Relaxed structures: Ni2SiO4

In Ni2SiO4, a fraction x of the Si atoms was replaced by Sn. Every composition used one cell of 14 atoms with 2 of these sites, and the atoms and the lattice relaxed.

Ni4SnSiO8 (F-43m), spin-polarized, relaxed in HSE06:
{"group": "F-43m", "cell": {"a": 8.307}, "sites": [["Ni", "16e", 0.1242, 0.1242, 0.3758], ["O", "16e", 0.1339, 0.1339, 0.6339], ["O", "16e", 0.1346, 0.1346, 0.1346], ["Si", "4d", 0.25, 0.25, 0.75], ["Sn", "4a", 0, 0, 0]]}

Ni4SnSiO8 (F-43m), spin-polarized, relaxed in r2SCAN+rVV10:
{"group": "F-43m", "cell": {"a": 8.277}, "sites": [["Ni", "16e", 0.1236, 0.1236, 0.3764], ["O", "16e", 0.1335, 0.1335, 0.6335], ["O", "16e", 0.1356, 0.1356, 0.1356], ["Si", "4d", 0.25, 0.25, 0.75], ["Sn", "4a", 0, 0, 0]]}

Ni2SnO4 (Fd-3m), spin-polarized, not the ground state, relaxed in HSE06:
{"group": "Fd-3m", "origin": 2, "cell": {"a": 8.536}, "sites": [["Ni", "16c", 0, 0, 0], ["O", "32e", 0.0078, 0.0078, 0.2422], ["Sn", "8b", 0.125, 0.125, 0.625]]}
